Relaxed structures: Cd3HgS3Te

The amount of Cl in Cd3HgS3Te was varied, by putting it in place of one S atom (site 2 of 3) in cells of 32 and 16 atoms. In each cell the atoms and the lattice relaxed.

Cd3HgS3Te (Pmm2), relaxed in PBEsol:
{"group": "Pmm2", "cell": {"a": 4.259, "b": 4.263, "c": 11.888}, "sites": [["Cd", "1a", 0, 0, 0.0094], ["Cd", "1a", 0, 0, 0.475], ["Cd", "1d", 0.5, 0.5, 0.2412], ["Hg", "1d", 0.5, 0.5, 0.7731], ["S", "1b", 0, 0.5, 0.358], ["S", "1b", 0, 0.5, 0.8937], ["S", "1c", 0.5, 0, 0.1257], ["Te", "1c", 0.5, 0, 0.624]]}

Cl substituting for S (site 2 of 3) in Cd3HgS3Te (Pmm2), 8.33% Cl, relaxed in r2SCAN:
{"group": "Fmm2", "cell": {"a": 8.671, "b": 17.416, "c": 24.089}, "sites": [["Cd", "8b", 0.25, 0.25, 0.0133], ["Cd", "8b", 0.25, 0.25, 0.2434], ["Cd", "8c", 0, 0.1253, 0.6275], ["Cd", "8c", 0, 0.1261, 0.1295], ["Cd", "8d", 0.2436, 0, 0.2399], ["Cd", "8d", 0.2457, 0, 0.0152], ["Cl", "4a", 0, 0, 0.7987], ["Hg", "8c", 0, 0.1226, 0.3593], ["Hg", "8c", 0, 0.1558, 0.8781], ["S", "4a", 0, 0, 0.0735], ["S", "4a", 0, 0, 0.2997], ["S", "4a", 0, 0, 0.5708], ["S", "8c", 0, 0.2485, 0.3003], ["S", "8c", 0, 0.2492, 0.0711], ["S", "16e", 0.2483, 0.1255, 0.686], ["Te", "16e", 0.2406, 0.1239, 0.4395]]}

Cl substituting for S (site 2 of 3) in Cd3HgS3Te (Pmm2), 8.33% Cl, relaxed in PBEsol:
{"group": "Fmm2", "cell": {"a": 8.579, "b": 17.215, "c": 23.927}, "sites": [["Cd", "8b", 0.25, 0.25, 0.013], ["Cd", "8b", 0.25, 0.25, 0.2435], ["Cd", "8c", 0, 0.1254, 0.6274], ["Cd", "8c", 0, 0.1261, 0.1294], ["Cd", "8d", 0.2441, 0, 0.2402], ["Cd", "8d", 0.2459, 0, 0.0151], ["Cl", "4a", 0, 0, 0.7998], ["Hg", "8c", 0, 0.1229, 0.3593], ["Hg", "8c", 0, 0.1544, 0.8776], ["S", "4a", 0, 0, 0.0732], ["S", "4a", 0, 0, 0.3002], ["S", "4a", 0, 0, 0.5707], ["S", "8c", 0, 0.2482, 0.3007], ["S", "8c", 0, 0.2491, 0.0707], ["S", "16e", 0.2482, 0.1256, 0.6861], ["Te", "16e", 0.2398, 0.1237, 0.4394]]}

Cl substituting for S (site 2 of 3) in Cd3HgS3Te (Pmm2), 16.7% Cl, relaxed in r2SCAN:
16
Lattice="-4.3624 4.3748 0 4.3624 4.3748 0 0 -4.3748 -12.1458" pbc="T T T"
Cl -2.181 0 -11.073
S 2.181 0 -10.944
Hg 2.181 1.913 -9.222
Hg -2.181 2.461 -9.222
Te 0 -2.187 -7.476
Te 0 2.187 -7.476
Cd -0.031 0 -5.687
Cd 0.031 4.375 -5.687
S -2.181 4.375 -4.335
S 2.181 4.375 -4.272
Cd -2.181 2.212 -2.965
Cd 2.181 2.163 -2.965
S 0 2.187 -1.576
S 0 6.562 -1.576
Cd -0.098 0 -0.272
Cd 0.098 4.375 -0.272

Cl substituting for S (site 2 of 3) in Cd3HgS3Te (Pmm2), 16.7% Cl, relaxed in PBEsol:
16
Lattice="-4.3125 4.3264 0 4.3125 4.3264 0 0 -4.3264 -12.041" pbc="T T T"
Cl -2.156 0 -10.911
S 2.156 0 -10.834
Hg 2.156 1.909 -9.157
Hg -2.156 2.418 -9.157
Te 0 -2.163 -7.426
Te 0 2.163 -7.426
Cd -0.029 0 -5.651
Cd 0.029 4.326 -5.651
S -2.156 4.326 -4.308
S 2.156 4.326 -4.251
Cd 2.156 2.142 -2.943
Cd -2.156 2.185 -2.943
S 0 2.163 -1.557
S 0 6.49 -1.557
Cd -0.089 0 -0.257
Cd 0.089 4.326 -0.257
